Relaxed structures: Ta2WVS8

In Ta2WVS8, one S atom in 24 (site 4 of 4) was replaced by P, Br or Bi. All runs used one cell of 36 atoms, in which the atoms and the lattice relaxed.

Ta2WVS8 (P-6m2), spin-polarized, relaxed in r2SCAN+D3(BJ):
{"group": "P-6m2", "cell": {"a": 3.249, "c": 24.466}, "sites": [["S", "2h", "1/3", "2/3", 0.0596], ["S", "2h", "1/3", "2/3", 0.4374], ["S", "2i", "2/3", "1/3", 0.1838], ["S", "2i", "2/3", "1/3", 0.3126], ["Ta", "2h", "1/3", "2/3", 0.2481], ["V", "1e", "2/3", "1/3", 0], ["W", "1f", "2/3", "1/3", 0.5]]}

Ta2WVS8 (P-6m2), spin-polarized, relaxed in rVV10:
{"group": "P-6m2", "cell": {"a": 3.292, "c": 24.601}, "sites": [["S", "2h", "1/3", "2/3", 0.1832], ["S", "2h", "1/3", "2/3", 0.3132], ["S", "2i", "2/3", "1/3", 0.06], ["S", "2i", "2/3", "1/3", 0.4367], ["Ta", "2i", "2/3", "1/3", 0.248], ["V", "1c", "1/3", "2/3", 0], ["W", "1d", "1/3", "2/3", 0.5]]}

Ta2WVS8 (P-6m2), spin-polarized, relaxed in r2SCAN+rVV10:
{"group": "P-6m2", "cell": {"a": 3.253, "c": 24.624}, "sites": [["S", "2h", "1/3", "2/3", 0.1844], ["S", "2h", "1/3", "2/3", 0.3124], ["S", "2i", "2/3", "1/3", 0.0594], ["S", "2i", "2/3", "1/3", 0.4377], ["Ta", "2i", "2/3", "1/3", 0.2483], ["V", "1c", "1/3", "2/3", 0], ["W", "1d", "1/3", "2/3", 0.5]]}

Ta2WVS8 (P-6m2), spin-polarized, relaxed in HSE06+D3(BJ) (doubtful):
{"group": "P-6m2", "cell": {"a": 3.205, "c": 23.607}, "sites": [["S", "2h", "1/3", "2/3", 0.1813], ["S", "2h", "1/3", "2/3", 0.3154], ["S", "2i", "2/3", "1/3", 0.0613], ["S", "2i", "2/3", "1/3", 0.4352], ["Ta", "2i", "2/3", "1/3", 0.2483], ["V", "1c", "1/3", "2/3", 0], ["W", "1d", "1/3", "2/3", 0.5]]}

P substituting for S (site 4 of 4) in Ta2WVS8 (P-6m2), 1 in 24, spin-polarized, relaxed in r2SCAN+D3(BJ):
{"group": "P31m", "cell": {"a": 5.645, "c": 24.336}, "sites": [["P", "1a", 0, 0, 0.4358], ["S", "1a", 0, 0, 0.0606], ["S", "1a", 0, 0, 0.5614], ["S", "1a", 0, 0, 0.9409], ["S", "2b", "1/3", "2/3", 0.0606], ["S", "2b", "1/3", "2/3", 0.4362], ["S", "2b", "1/3", "2/3", 0.5612], ["S", "2b", "1/3", "2/3", 0.9409], ["S", "3c", 0, 0.3327, 0.3143], ["S", "3c", 0, 0.3333, 0.6865], ["S", "3c", 0, 0.3333, 0.8157], ["S", "3c", 0, 0.3336, 0.185], ["Ta", "1a", 0, 0, 0.2493], ["Ta", "1a", 0, 0, 0.7511], ["Ta", "2b", "1/3", "2/3", 0.2497], ["Ta", "2b", "1/3", "2/3", 0.7511], ["V", "3c", 0, 0.3333, 0.0008], ["W", "3c", 0, 0.3327, 0.4983]]}

P substituting for S (site 4 of 4) in Ta2WVS8 (P-6m2), 1 in 24, spin-polarized, relaxed in rVV10:
{"group": "P31m", "cell": {"a": 5.717, "c": 24.499}, "sites": [["P", "1a", 0, 0, 0.4354], ["S", "1a", 0, 0, 0.0608], ["S", "1a", 0, 0, 0.5624], ["S", "1a", 0, 0, 0.9404], ["S", "2b", "1/3", "2/3", 0.0608], ["S", "2b", "1/3", "2/3", 0.4359], ["S", "2b", "1/3", "2/3", 0.5621], ["S", "2b", "1/3", "2/3", 0.9404], ["S", "3c", 0, 0.3328, 0.3143], ["S", "3c", 0, 0.3332, 0.6863], ["S", "3c", 0, 0.3334, 0.8166], ["S", "3c", 0, 0.3338, 0.1841], ["Ta", "1a", 0, 0, 0.2487], ["Ta", "1a", 0, 0, 0.7515], ["Ta", "2b", "1/3", "2/3", 0.2492], ["Ta", "2b", "1/3", "2/3", 0.7515], ["V", "3c", 0, 0.3333, 0.0006], ["W", "3c", 0, 0.3323, 0.4986]]}

P substituting for S (site 4 of 4) in Ta2WVS8 (P-6m2), 1 in 24, spin-polarized, relaxed in r2SCAN+rVV10 (doubtful):
{"group": "P31m", "cell": {"a": 5.652, "c": 24.494}, "sites": [["P", "1a", 0, 0, 0.4361], ["S", "1a", 0, 0, 0.0603], ["S", "1a", 0, 0, 0.5611], ["S", "1a", 0, 0, 0.9411], ["S", "2b", "1/3", "2/3", 0.0603], ["S", "2b", "1/3", "2/3", 0.4366], ["S", "2b", "1/3", "2/3", 0.5608], ["S", "2b", "1/3", "2/3", 0.9411], ["S", "3c", 0, 0.3327, 0.3141], ["S", "3c", 0, 0.3333, 0.6867], ["S", "3c", 0, 0.3334, 0.8152], ["S", "3c", 0, 0.3337, 0.1855], ["Ta", "1a", 0, 0, 0.2495], ["Ta", "1a", 0, 0, 0.751], ["Ta", "2b", "1/3", "2/3", 0.2498], ["Ta", "2b", "1/3", "2/3", 0.751], ["V", "3c", 0, 0.3333, 0.0007], ["W", "3c", 0, 0.3326, 0.4983]]}

P substituting for S (site 4 of 4) in Ta2WVS8 (P-6m2), 1 in 24, spin-polarized, relaxed in HSE06+D3(BJ) (doubtful):
{"group": "P31m", "cell": {"a": 5.568, "c": 23.454}, "sites": [["P", "1a", 0, 0, 0.4328], ["S", "1a", 0, 0, 0.0625], ["S", "1a", 0, 0, 0.5631], ["S", "1a", 0, 0, 0.9394], ["S", "2b", "1/3", "2/3", 0.0625], ["S", "2b", "1/3", "2/3", 0.4336], ["S", "2b", "1/3", "2/3", 0.5631], ["S", "2b", "1/3", "2/3", 0.9394], ["S", "3c", 0, 0.3325, 0.3176], ["S", "3c", 0, 0.3332, 0.6833], ["S", "3c", 0, 0.3334, 0.818], ["S", "3c", 0, 0.3338, 0.183], ["Ta", "1a", 0, 0, 0.2499], ["Ta", "1a", 0, 0, 0.7506], ["Ta", "2b", "1/3", "2/3", 0.2504], ["Ta", "2b", "1/3", "2/3", 0.7506], ["V", "3c", 0, 0.3333, 0.001], ["W", "3c", 0, 0.3332, 0.4979]]}

Br substituting for S (site 4 of 4) in Ta2WVS8 (P-6m2), 1 in 24, spin-polarized, relaxed in r2SCAN+D3(BJ):
{"group": "P31m", "cell": {"a": 5.641, "c": 24.266}, "sites": [["Br", "1a", 0, 0, 0.4285], ["S", "1a", 0, 0, 0.0602], ["S", "1a", 0, 0, 0.561], ["S", "1a", 0, 0, 0.9401], ["S", "2b", "1/3", "2/3", 0.0602], ["S", "2b", "1/3", "2/3", 0.4378], ["S", "2b", "1/3", "2/3", 0.5654], ["S", "2b", "1/3", "2/3", 0.9401], ["S", "3c", 0, 0.3332, 0.6858], ["S", "3c", 0, 0.3332, 0.1846], ["S", "3c", 0, 0.3334, 0.8153], ["S", "3c", 0, 0.334, 0.3141], ["Ta", "1a", 0, 0, 0.249], ["Ta", "1a", 0, 0, 0.7509], ["Ta", "2b", "1/3", "2/3", 0.2489], ["Ta", "2b", "1/3", "2/3", 0.7509], ["V", "3c", 0, 0.3333, 0.0002], ["W", "3c", 0, 0.3449, 0.5012]]}

Br substituting for S (site 4 of 4) in Ta2WVS8 (P-6m2), 1 in 24, spin-polarized, relaxed in rVV10:
{"group": "P31m", "cell": {"a": 5.714, "c": 24.434}, "sites": [["Br", "1a", 0, 0, 0.4274], ["S", "1a", 0, 0, 0.0605], ["S", "1a", 0, 0, 0.5618], ["S", "1a", 0, 0, 0.9398], ["S", "2b", "1/3", "2/3", 0.0605], ["S", "2b", "1/3", "2/3", 0.4373], ["S", "2b", "1/3", "2/3", 0.5664], ["S", "2b", "1/3", "2/3", 0.9398], ["S", "3c", 0, 0.3332, 0.6856], ["S", "3c", 0, 0.3332, 0.1837], ["S", "3c", 0, 0.3334, 0.8162], ["S", "3c", 0, 0.334, 0.3142], ["Ta", "1a", 0, 0, 0.2486], ["Ta", "1a", 0, 0, 0.7513], ["Ta", "2b", "1/3", "2/3", 0.2484], ["Ta", "2b", "1/3", "2/3", 0.7512], ["V", "3c", 0, 0.3333, 0.0001], ["W", "3c", 0, 0.3454, 0.5014]]}

Br substituting for S (site 4 of 4) in Ta2WVS8 (P-6m2), 1 in 24, spin-polarized, relaxed in r2SCAN+rVV10:
{"group": "P31m", "cell": {"a": 5.647, "c": 24.401}, "sites": [["Br", "1a", 0, 0, 0.4287], ["S", "1a", 0, 0, 0.06], ["S", "1a", 0, 0, 0.5606], ["S", "1a", 0, 0, 0.9404], ["S", "2b", "1/3", "2/3", 0.0601], ["S", "2b", "1/3", "2/3", 0.438], ["S", "2b", "1/3", "2/3", 0.5651], ["S", "2b", "1/3", "2/3", 0.9404], ["S", "3c", 0, 0.3331, 0.1853], ["S", "3c", 0, 0.3332, 0.6858], ["S", "3c", 0, 0.3334, 0.8147], ["S", "3c", 0, 0.334, 0.3141], ["Ta", "1a", 0, 0, 0.2494], ["Ta", "1a", 0, 0, 0.7506], ["Ta", "2b", "1/3", "2/3", 0.2492], ["Ta", "2b", "1/3", "2/3", 0.7506], ["V", "3c", 0, 0.3333, 0.0002], ["W", "3c", 0, 0.345, 0.5011]]}

Bi substituting for S (site 4 of 4) in Ta2WVS8 (P-6m2), 1 in 24, spin-polarized, relaxed in r2SCAN+D3(BJ):
{"group": "P31m", "cell": {"a": 5.643, "c": 24.792}, "sites": [["Bi", "1a", 0, 0, 0.4192], ["S", "1a", 0, 0, 0.0572], ["S", "1a", 0, 0, 0.5656], ["S", "1a", 0, 0, 0.9397], ["S", "2b", "1/3", "2/3", 0.0572], ["S", "2b", "1/3", "2/3", 0.4457], ["S", "2b", "1/3", "2/3", 0.5698], ["S", "2b", "1/3", "2/3", 0.9397], ["S", "3c", 0, 0.3331, 0.6906], ["S", "3c", 0, 0.3331, 0.1799], ["S", "3c", 0, 0.3335, 0.8174], ["S", "3c", 0, 0.3342, 0.3067], ["Ta", "1a", 0, 0, 0.243], ["Ta", "1a", 0, 0, 0.7542], ["Ta", "2b", "1/3", "2/3", 0.2431], ["Ta", "2b", "1/3", "2/3", 0.754], ["V", "3c", 0, 0.3333, 0.9985], ["W", "3c", 0, 0.3401, 0.5076]]}

Bi substituting for S (site 4 of 4) in Ta2WVS8 (P-6m2), 1 in 24, spin-polarized, relaxed in rVV10:
{"group": "P31m", "cell": {"a": 5.713, "c": 24.93}, "sites": [["Bi", "1a", 0, 0, 0.4168], ["S", "1a", 0, 0, 0.0576], ["S", "1a", 0, 0, 0.5669], ["S", "1a", 0, 0, 0.9393], ["S", "2b", "1/3", "2/3", 0.0576], ["S", "2b", "1/3", "2/3", 0.4455], ["S", "2b", "1/3", "2/3", 0.5709], ["S", "2b", "1/3", "2/3", 0.9393], ["S", "3c", 0, 0.333, 0.6901], ["S", "3c", 0, 0.3332, 0.1788], ["S", "3c", 0, 0.3335, 0.8182], ["S", "3c", 0, 0.3344, 0.307], ["Ta", "1a", 0, 0, 0.2424], ["Ta", "1a", 0, 0, 0.7544], ["Ta", "2b", "1/3", "2/3", 0.2428], ["Ta", "2b", "1/3", "2/3", 0.7542], ["V", "3c", 0, 0.3333, 0.9984], ["W", "3c", 0, 0.3391, 0.5081]]}

Bi substituting for S (site 4 of 4) in Ta2WVS8 (P-6m2), 1 in 24, spin-polarized, relaxed in r2SCAN+rVV10:
{"group": "P31m", "cell": {"a": 5.65, "c": 24.943}, "sites": [["Bi", "1a", 0, 0, 0.4199], ["S", "1a", 0, 0, 0.0569], ["S", "1a", 0, 0, 0.5653], ["S", "1a", 0, 0, 0.9399], ["S", "2b", "1/3", "2/3", 0.0569], ["S", "2b", "1/3", "2/3", 0.4462], ["S", "2b", "1/3", "2/3", 0.5696], ["S", "2b", "1/3", "2/3", 0.9399], ["S", "3c", 0, 0.3331, 0.1803], ["S", "3c", 0, 0.3331, 0.6907], ["S", "3c", 0, 0.3334, 0.8169], ["S", "3c", 0, 0.3342, 0.3065], ["Ta", "1a", 0, 0, 0.2431], ["Ta", "1a", 0, 0, 0.754], ["Ta", "2b", "1/3", "2/3", 0.2432], ["Ta", "2b", "1/3", "2/3", 0.7539], ["V", "3c", 0, 0.3333, 0.9984], ["W", "3c", 0, 0.3401, 0.5077]]}

Bi substituting for S (site 4 of 4) in Ta2WVS8 (P-6m2), 1 in 24, spin-polarized, relaxed in HSE06+D3(BJ) (doubtful):
{"group": "P31m", "cell": {"a": 5.555, "c": 23.965}, "sites": [["Bi", "1a", 0, 0, 0.4153], ["S", "1a", 0, 0, 0.0592], ["S", "1a", 0, 0, 0.5685], ["S", "1a", 0, 0, 0.9385], ["S", "2b", "1/3", "2/3", 0.0592], ["S", "2b", "1/3", "2/3", 0.443], ["S", "2b", "1/3", "2/3", 0.5719], ["S", "2b", "1/3", "2/3", 0.9386], ["S", "3c", 0, 0.333, 0.6881], ["S", "3c", 0, 0.333, 0.1772], ["S", "3c", 0, 0.3335, 0.8201], ["S", "3c", 0, 0.3356, 0.309], ["Ta", "1a", 0, 0, 0.2428], ["Ta", "1a", 0, 0, 0.7543], ["Ta", "2b", "1/3", "2/3", 0.2427], ["Ta", "2b", "1/3", "2/3", 0.7541], ["V", "3c", 0, 0.3333, 0.9989], ["W", "3c", 0, 0.3389, 0.5075]]}
